Relaxed structures: CrNiAs

Biaxial strain was applied to CrNiAs in the (0001) plane. Positive strain is tensile. The atoms and the rest of the lattice relaxed, so that the only stress is the imposed one.

CrNiAs (P-62m), -1.2% biaxial strain in the (0001) plane, spin-polarized, relaxed in PBE:
{"group": "P-62m", "cell": {"a": 6.141, "c": 3.667}, "sites": [["As", "1b", 0, 0, 0.5], ["As", "2c", "1/3", "2/3", 0], ["Cr", "3g", 0, 0.5926, 0.5], ["Ni", "3f", 0, 0.2529, 0]]}

CrNiAs (P-62m), -2.4% biaxial strain in the (0001) plane, spin-polarized, relaxed in PBE:
{"group": "P-62m", "cell": {"a": 6.066, "c": 3.708}, "sites": [["As", "1b", 0, 0, 0.5], ["As", "2c", "1/3", "2/3", 0], ["Cr", "3g", 0, 0.5896, 0.5], ["Ni", "3f", 0, 0.2508, 0]]}

CrNiAs (P-62m), -3.6% biaxial strain in the (0001) plane, spin-polarized, relaxed in PBE:
{"group": "P-62m", "cell": {"a": 5.992, "c": 3.75}, "sites": [["As", "1b", 0, 0, 0.5], ["As", "2c", "1/3", "2/3", 0], ["Cr", "3g", 0, 0.5868, 0.5], ["Ni", "3f", 0, 0.2489, 0]]}

CrNiAs (P-62m), -3.6% biaxial strain in the (0001) plane, other dimensions held, spin-polarized, relaxed in PBE:
{"group": "P-62m", "cell": {"a": 5.992, "c": 3.624}, "sites": [["As", "1b", 0, 0, 0.5], ["As", "2c", "1/3", "2/3", 0], ["Cr", "3g", 0, 0.589, 0.5], ["Ni", "3f", 0, 0.2509, 0]]}
